Relaxed structures: NiCu5

In NiCu5, every Ni atom was replaced by Al or Co. Each began in the structure of NiCu5, and the atoms and the lattice relaxed within its symmetry.

NiCu5 (P2/m), relaxed in PBEsol:
{"group": "P2/m", "cell": {"a": 4.319, "b": 2.516, "c": 6.136, "beta": 90.66}, "sites": [["Cu", "1e", 0.5, 0.5, 0], ["Cu", "2m", 0.3325, 0, 0.6664], ["Cu", "2n", 0.1654, 0.5, 0.3301], ["Ni", "1a", 0, 0, 0]]}

AlCu5 (P2/m), relaxed in PBEsol:
{"group": "P2/m", "cell": {"a": 4.29, "b": 2.674, "c": 6.199, "beta": 93.8}, "sites": [["Al", "1a", 0, 0, 0], ["Cu", "1e", 0.5, 0.5, 0], ["Cu", "2m", 0.3369, 0, 0.6658], ["Cu", "2n", 0.1654, 0.5, 0.3371]]}

AlCu5 (P2/m), held on the lattice of NiCu5, relaxed in PBEsol:
{"group": "P2/m", "cell": {"a": 4.318, "b": 2.516, "c": 6.136, "beta": 90.66}, "sites": [["Al", "1a", 0, 0, 0], ["Cu", "1e", 0.5, 0.5, 0], ["Cu", "2m", 0.3351, 0, 0.6651], ["Cu", "2n", 0.1665, 0.5, 0.3358]]}
